Relaxed structures: Fe3Pt4PdNi4

One point defect at a time was put into Fe3Pt4PdNi4: Fe vacancy (next to 5 Ni and 7 Pt); Pd-on-Fe antisite (next to 6 Ni, 2 Pd and 4 Pt); Ni vacancy (next to 4 Fe, 4 Ni, 2 Pd and 2 Pt). The perfect cell has 24 atoms. Its lattice was held, and the atoms relaxed.

Fe3Pt4PdNi4 (Pm), spin-polarized, relaxed in PBEsol:
{"group": "Pm", "cell": {"a": 5.22, "b": 3.754, "c": 8.169, "beta": 106.94}, "sites": [["Fe", "1a", 0.01, 0, 0.0079], ["Fe", "1a", 0.3233, 0, 0.6581], ["Fe", "1a", 0.6669, 0, 0.334], ["Ni", "1a", 0.1659, 0, 0.3332], ["Ni", "1b", 0.3363, 0.5, 0.1683], ["Ni", "1b", 0.6684, 0.5, 0.8342], ["Ni", "1b", 0.9968, 0.5, 0.4983], ["Pd", "1b", 0.484, 0.5, 0.4925], ["Pt", "1a", 0.5068, 0, 0.0013], ["Pt", "1a", 0.8247, 0, 0.6648], ["Pt", "1b", 0.1672, 0.5, 0.8317], ["Pt", "1b", 0.8498, 0.5, 0.1758]]}

A neutral Fe vacancy (next to 5 Ni and 7 Pt) in Fe3Pt4PdNi4 (Pm), 24-atom cell, spin-polarized, relaxed in PBEsol:
23
Lattice="5.219 -3.7544 -0.0766 5.219 3.7544 -0.0766 -2.7244 0 7.8556" pbc="T T T"
Pt 7.84 0 -0.087
Fe 5.192 0 -0.021
Pt 6.411 -1.893 1.254
Ni 3.862 -1.845 1.268
Ni 3.862 1.845 1.268
Pt 6.411 1.893 1.254
Fe 2.561 0 2.539
Ni 5.174 0 2.529
Fe 7.743 0 2.497
Ni -0.041 0 2.608
Pd 3.921 -1.878 3.792
Pd 3.921 1.878 3.792
Ni 1.261 -1.882 3.871
Ni 1.261 1.882 3.871
Pt 2.571 0 5.145
Fe 5.184 0 5.104
Pt 7.806 0 5.107
Fe -0.027 0 5.17
Ni 3.842 -1.851 6.444
Ni 3.842 1.851 6.444
Pt 1.233 -1.889 6.503
Pt 1.233 1.889 6.503
Pt -0.183 0 7.81

A neutral Pd-on-Fe antisite (next to 6 Ni, 2 Pd and 4 Pt) in Fe3Pt4PdNi4 (Pm), 24-atom cell, spin-polarized, relaxed in PBEsol:
24
Lattice="5.219 -3.7544 -0.0766 5.219 3.7544 -0.0766 -2.7244 0 7.8556" pbc="T T T"
Fe 10.393 0 -0.087
Fe 5.17 0 0.002
Pt 6.406 -1.907 1.247
Ni 3.875 -1.842 1.25
Ni 3.875 1.842 1.25
Pt 6.406 1.907 1.247
Ni 5.144 0 2.496
Pd 7.804 0 2.5
Ni 0.015 0 2.64
Fe 2.574 0 2.57
Pd 3.954 -1.845 3.823
Pd 3.954 1.845 3.823
Ni 1.267 -1.847 3.879
Ni 1.267 1.847 3.879
Fe -0.031 0 5.123
Fe 5.187 0 5.07
Pt 7.811 0 5.145
Pt 2.577 0 5.171
Pt 1.2 -1.866 6.481
Ni 3.809 -1.874 6.464
Pt 1.2 1.866 6.481
Ni 3.809 1.874 6.464
Pt 5.052 0 7.699
Pt -0.157 0 7.81

A neutral Ni vacancy (next to 4 Fe, 4 Ni, 2 Pd and 2 Pt) in Fe3Pt4PdNi4 (Pm), 24-atom cell, spin-polarized, relaxed in PBEsol:
23
Lattice="5.219 -3.7544 -0.0766 5.219 3.7544 -0.0766 -2.7244 0 7.8556" pbc="T T T"
Pt 7.803 0 -0.074
Fe 5.172 0 -0.019
Fe 10.379 0 -0.013
Pt 6.41 -1.893 1.295
Ni 3.853 -1.831 1.252
Ni 3.853 1.831 1.252
Pt 6.41 1.893 1.295
Ni 5.189 0 2.527
Fe 7.799 0 2.508
Fe 2.531 0 2.566
Pd 3.96 -1.902 3.766
Ni 6.518 -1.833 3.803
Ni 6.518 1.833 3.803
Pd 3.96 1.902 3.766
Fe -0.02 0 5.104
Pt 2.567 0 5.127
Fe 5.182 0 5.068
Pt 7.839 0 5.108
Pt 1.204 -1.879 6.483
Ni 3.814 -1.848 6.458
Ni 3.814 1.848 6.458
Pt 1.204 1.879 6.483
Pt -0.196 0 7.802
